Relaxed structures: In2GaAl3P6

In In2GaAl3P6, one In atom in 4 (site 2 of 2) was replaced by Si, Ge or Sn. All runs used one cell of 24 atoms, in which the atoms and the lattice relaxed.

In2GaAl3P6 (Pm), relaxed in r2SCAN:
{"group": "Pm", "cell": {"a": 6.879, "b": 3.966, "c": 9.722, "beta": 90.0}, "sites": [["Al", "1a", 0.1635, 0, 0.6673], ["Al", "1b", 0.0023, 0.5, 0.0004], ["Al", "1b", 0.3279, 0.5, 0.34], ["Ga", "1a", 0.8393, 0, 0.3263], ["In", "1a", 0.4975, 0, 0.0062], ["In", "1b", 0.6717, 0.5, 0.659], ["P", "1a", 0.1642, 0, 0.4217], ["P", "1a", 0.4853, 0, 0.7461], ["P", "1a", 0.8499, 0, 0.0821], ["P", "1b", 0.0152, 0.5, 0.7552], ["P", "1b", 0.3144, 0.5, 0.0982], ["P", "1b", 0.6689, 0.5, 0.3975]]}

In2GaAl3P6 (Pm), relaxed in PBEsol:
{"group": "Pm", "cell": {"a": 6.855, "b": 3.957, "c": 9.694, "beta": 90.0}, "sites": [["Al", "1a", 0.0018, 0, 0.9997], ["Al", "1a", 0.3284, 0, 0.6596], ["Al", "1b", 0.1631, 0.5, 0.3328], ["Ga", "1b", 0.8395, 0.5, 0.6735], ["In", "1a", 0.6715, 0, 0.3411], ["In", "1b", 0.4973, 0.5, 0.9939], ["P", "1a", 0.0148, 0, 0.245], ["P", "1a", 0.3147, 0, 0.9019], ["P", "1a", 0.6696, 0, 0.6023], ["P", "1b", 0.1641, 0.5, 0.5786], ["P", "1b", 0.4858, 0.5, 0.2537], ["P", "1b", 0.8493, 0.5, 0.9178]]}

In2GaAl3P6 (Pm), relaxed in r2SCAN+D3(BJ):
{"group": "Pm", "cell": {"a": 6.848, "b": 3.949, "c": 9.681, "beta": 90.0}, "sites": [["Al", "1a", 0.0021, 0, 0.0004], ["Al", "1a", 0.3279, 0, 0.3403], ["Al", "1b", 0.1633, 0.5, 0.6673], ["Ga", "1b", 0.8395, 0.5, 0.3263], ["In", "1a", 0.6719, 0, 0.6588], ["In", "1b", 0.4975, 0.5, 0.0062], ["P", "1a", 0.0153, 0, 0.7552], ["P", "1a", 0.3142, 0, 0.0984], ["P", "1a", 0.669, 0, 0.3973], ["P", "1b", 0.1641, 0.5, 0.4217], ["P", "1b", 0.4853, 0.5, 0.7461], ["P", "1b", 0.8499, 0.5, 0.082]]}

Si substituting for In (site 2 of 2) in In2GaAl3P6 (Pm), 1 in 4, relaxed in r2SCAN:
24
Lattice="-6.8769 -3.9205 -0.0052 6.8769 -3.9205 0.0052 0.0076 3.9205 9.567" pbc="T T T"
P -0.108 -3.921 2.339
P 0.052 0 2.412
P -3.396 -2.092 2.531
P 3.481 -1.828 2.537
Al -1.118 -5.881 3.187
Al -1.118 -1.96 3.187
Si 2.286 0 3.242
In 2.232 -3.921 3.264
P -1.123 -1.965 5.546
P 5.754 -1.956 5.551
P 2.304 0 5.557
P 2.299 -3.921 5.768
Al -2.263 -3.921 6.306
Al -2.251 0 6.31
Ga 1.118 -1.954 6.374
Ga 1.118 1.954 6.374
P -2.154 0 8.64
P 1.046 -1.95 8.743
P 4.685 0 8.696
P 1.046 1.95 8.743
In -3.446 -1.928 9.549
Al -0.009 0 9.549
In -3.446 1.928 9.549
Al 6.876 0 9.564

Si substituting for In (site 2 of 2) in In2GaAl3P6 (Pm), 1 in 4, relaxed in PBEsol:
24
Lattice="-6.8291 -3.9269 -0.0154 6.8291 -3.9269 0.0154 0.0219 3.9269 9.5339" pbc="T T T"
P -0.102 -3.927 2.327
P 0.072 0 2.405
P -3.378 -2.093 2.517
P 3.451 -1.833 2.533
Al -1.098 -5.884 3.177
Al -1.098 -1.97 3.177
Si 2.283 0 3.245
In 2.225 -3.927 3.256
P -1.11 -1.969 5.529
P 5.719 -1.958 5.544
P 2.288 0 5.547
P 2.284 -3.927 5.753
Al -2.24 -3.927 6.284
Ga 1.122 -1.955 6.344
Al -2.226 0 6.279
Ga 1.122 1.955 6.344
P -2.13 0 8.607
P 1.051 -1.953 8.706
P 4.657 0 8.687
P 1.051 1.953 8.706
Al 0.022 -3.927 9.521
In -3.41 -1.926 9.512
Al 0.013 0 9.51
In -3.41 1.926 9.512

Si substituting for In (site 2 of 2) in In2GaAl3P6 (Pm), 1 in 4, relaxed in r2SCAN+D3(BJ):
24
Lattice="-6.8469 -3.9028 -0.0044 6.8469 -3.9028 0.0044 0.0065 3.9028 9.5232" pbc="T T T"
P -0.11 -3.903 2.327
P 0.057 0 2.402
P -3.382 -2.082 2.521
P 3.465 -1.821 2.526
Al -1.112 -5.856 3.172
In 2.219 -3.903 3.248
Al -1.112 -1.95 3.172
Si 2.276 0 3.228
P -1.118 -1.957 5.52
P 5.729 -1.946 5.525
P 2.293 0 5.532
P 2.287 -3.903 5.743
Al -2.255 -3.903 6.277
Ga 1.112 -1.945 6.343
Al -2.242 0 6.277
Ga 1.112 1.945 6.343
P -2.145 0 8.598
P 1.04 -1.941 8.702
P 4.664 0 8.657
P 1.04 1.941 8.702
In -3.433 -1.918 9.507
Al -0.009 0 9.505
Al 6.846 0 9.52
In -3.433 1.918 9.507

Ge substituting for In (site 2 of 2) in In2GaAl3P6 (Pm), 1 in 4, spin-polarized, relaxed in r2SCAN:
24
Lattice="-6.8941 -3.935 -0.0151 6.8941 -3.935 0.0151 0.0215 3.935 9.6495" pbc="T T T"
P -0.082 -3.935 2.361
P -0.103 0 2.376
P -3.359 -2.051 2.51
P 3.536 -1.884 2.525
Al -1.12 -5.894 3.212
Al -1.12 -1.976 3.212
In 2.274 -3.935 3.298
Ge 2.252 0 3.265
P -1.101 -1.97 5.586
P 5.793 -1.965 5.601
P 2.325 0 5.703
P 2.32 -3.935 5.823
Al -2.249 -3.935 6.349
Al -2.232 0 6.367
Ga 1.141 -1.96 6.468
Ga 1.141 1.96 6.468
P -2.142 0 8.708
P 4.705 0 8.73
P 1.058 -1.967 8.842
P 1.058 1.967 8.842
In -3.43 -1.946 9.618
Al 0.009 0 9.638
In -3.43 1.946 9.618
Al 6.869 0 9.651

Ge substituting for In (site 2 of 2) in In2GaAl3P6 (Pm), 1 in 4, spin-polarized, relaxed in PBEsol:
24
Lattice="-6.8687 -3.9254 -0.0194 6.8687 -3.9254 0.0194 0.0275 3.9254 9.6143" pbc="T T T"
P -0.079 -3.925 2.354
P -0.076 0 2.374
P -3.348 -2.045 2.501
P 3.521 -1.88 2.52
Al -1.11 -5.879 3.203
Al -1.11 -1.972 3.203
In 2.266 -3.925 3.291
Ge 2.241 0 3.252
P -1.092 -1.965 5.569
P 5.777 -1.96 5.588
P 2.313 0 5.675
P 2.311 -3.925 5.803
Al -2.243 -3.925 6.32
Al -2.225 0 6.336
Ga 1.14 -1.955 6.442
Ga 1.14 1.955 6.442
P -2.132 0 8.676
P 4.688 0 8.705
P 1.063 -1.961 8.807
P 1.063 1.961 8.807
In -3.413 -1.94 9.583
Al 0.016 0 9.604
Al 6.853 0 9.617
In -3.413 1.94 9.583

Ge substituting for In (site 2 of 2) in In2GaAl3P6 (Pm), 1 in 4, spin-polarized, relaxed in r2SCAN+D3(BJ):
24
Lattice="-6.8631 -3.9164 -0.015 6.8631 -3.9164 0.015 0.0213 3.9164 9.6024" pbc="T T T"
P -0.082 -3.916 2.349
P -0.098 0 2.366
P -3.344 -2.044 2.501
P 3.519 -1.873 2.516
Al -1.114 -5.865 3.197
Al -1.114 -1.967 3.197
Ge 2.239 0 3.25
In 2.262 -3.916 3.283
P -1.095 -1.961 5.559
P 5.768 -1.956 5.574
P 2.313 0 5.673
P 2.31 -3.916 5.796
Al -2.241 -3.916 6.315
Al -2.222 0 6.333
Ga 1.136 -1.95 6.435
Ga 1.136 1.95 6.435
P -2.132 0 8.665
P 4.682 0 8.686
P 1.052 -1.958 8.798
P 1.052 1.958 8.798
In -3.416 -1.936 9.573
Al 0.009 0 9.591
Al 6.838 0 9.604
In -3.416 1.936 9.573

Sn substituting for In (site 2 of 2) in In2GaAl3P6 (Pm), 1 in 4, relaxed in r2SCAN:
24
Lattice="-6.928 -3.9647 -0.0227 6.928 -3.9647 0.0227 0.032 3.9647 9.6894" pbc="T T T"
P -0.088 -3.965 2.374
P -0.174 0 2.351
P -3.334 -1.971 2.459
P 3.594 -1.994 2.482
Al -1.121 -5.929 3.234
Al -1.121 -2 3.234
In 2.266 -3.965 3.341
Sn 2.251 0 3.293
P -1.099 -1.98 5.611
P 5.829 -1.985 5.633
P 2.342 -3.965 5.867
P 2.35 0 5.86
Al -2.231 -3.965 6.379
Al -2.238 0 6.388
Ga 1.151 -1.99 6.518
Ga 1.151 1.99 6.518
P -2.141 0 8.739
P 4.758 0 8.756
P 1.065 -1.981 8.896
P 1.065 1.981 8.896
In -3.432 -1.972 9.6
In 3.496 -1.993 9.622
Al 0.01 0 9.679
Al 6.916 0 9.68

Sn substituting for In (site 2 of 2) in In2GaAl3P6 (Pm), 1 in 4, relaxed in PBEsol:
24
Lattice="-6.8946 -3.9603 -0.0192 6.8946 -3.9603 0.0192 0.0271 3.9603 9.6618" pbc="T T T"
P -0.153 0 2.349
P -0.093 -3.96 2.367
P -3.326 -1.958 2.449
P 3.568 -2.002 2.468
Al -1.113 -5.923 3.232
Al -1.113 -1.998 3.232
In 2.245 -3.96 3.337
Sn 2.255 0 3.287
P -1.098 -1.976 5.6
P 5.797 -1.984 5.619
P 2.329 0 5.841
P 2.317 -3.96 5.851
Al -2.22 -3.96 6.356
Al -2.235 0 6.366
Ga 1.139 -1.988 6.495
Ga 1.139 1.988 6.495
P -2.142 0 8.716
P 4.728 0 8.731
P 1.057 -1.978 8.866
P 1.057 1.978 8.866
In -3.421 -1.971 9.572
In 3.474 -1.989 9.592
Al 6.887 0 9.647
Al 0.01 0 9.65

Sn substituting for In (site 2 of 2) in In2GaAl3P6 (Pm), 1 in 4, relaxed in r2SCAN+D3(BJ):
24
Lattice="-6.8971 -3.9395 -0.0213 6.8971 -3.9395 0.0213 0.0301 3.9395 9.6511" pbc="T T T"
P -0.176 0 2.34
P -0.088 -3.939 2.362
P -3.319 -1.96 2.45
P 3.578 -1.98 2.472
Al -1.117 -5.891 3.223
Al -1.117 -1.988 3.223
In 2.252 -3.939 3.324
Sn 2.236 0 3.281
P -1.092 -1.968 5.588
P 5.805 -1.972 5.609
P 2.329 -3.939 5.841
P 2.338 0 5.839
Al -2.221 -3.939 6.352
Al -2.229 0 6.36
Ga 1.14 -1.977 6.496
Ga 1.14 1.977 6.496
P -2.131 0 8.701
P 4.737 0 8.718
P 1.061 -1.969 8.86
P 1.061 1.969 8.86
In -3.418 -1.959 9.565
In 3.479 -1.981 9.587
Al 0.01 0 9.64
Al 6.884 0 9.642
